Relaxed structures: LaScTa2O8

One point defect at a time was put into LaScTa2O8: O vacancy (site 1 of 8); Cu interstitial. The perfect cell has 24 atoms. Its lattice was held, and the atoms relaxed.

A neutral O vacancy (site 1 of 8) in LaScTa2O8 (Cm), 24-atom cell, relaxed in PBE (VASP):
23
Lattice="0.2207 3.9248 5.5807 0.2207 -3.9248 5.5807 7.6264 -1.9624 0.2882" pbc="T T T"
O 6.296 -1.954 1.344
O 2.422 -1.943 2.354
O 4.776 -0.126 2.832
O 7.385 -3.561 3.343
O 7.542 -0.339 3.269
Ta 1.382 -1.948 3.943
Ta 1.392 1.929 4.058
Sc 5.008 -1.93 4.214
O 3.225 -1.939 5.018
O 3.379 1.939 5.096
O 5.394 -3.474 5.694
O 5.391 -0.45 5.688
O 0.62 1.648 5.832
O 0.656 -1.652 5.858
La 3.11 -3.961 6.549
La 2.933 0.006 6.469
Ta 6.629 -3.895 7.122
Ta 6.542 0.022 7.17
O 6.523 -1.965 7.795
O 2.954 -1.984 8.07
O 4.94 0.104 8.393
Sc 4.781 -1.98 9.019
O 1.738 -0.02 9.922

A neutral Cu interstitial in LaScTa2O8 (Cm), 24-atom cell, spin-polarized, relaxed in PBE (VASP):
25
Lattice="0.2207 3.9248 5.5807 0.2207 -3.9248 5.5807 7.6264 -1.9624 0.2882" pbc="T T T"
O 6.423 -1.967 2.107
O 2.758 -1.974 2.445
O 4.657 -0.026 2.738
O 7.437 0.182 3.388
Sc 4.568 -1.963 3.479
Ta 1.444 -1.978 4.056
O 1.588 -0.007 4.096
Ta 1.405 1.964 4.059
O 3.313 1.916 5.016
O 3.375 -1.935 5.088
Cu 5.718 1.958 5.601
O 5.455 -4.032 5.664
O 5.47 0.096 5.671
O 0.714 -1.933 5.926
O 0.717 1.921 5.937
La 3.045 -3.945 6.471
La 3.028 0.007 6.485
Ta 6.676 -3.91 7.219
Ta 6.669 -0.026 7.23
O 6.394 -1.968 7.363
O 2.891 -1.964 7.968
O 4.886 0.012 8.333
Sc 4.696 -1.975 8.901
O 7.707 -0.188 8.957
O 1.961 -0.008 9.825
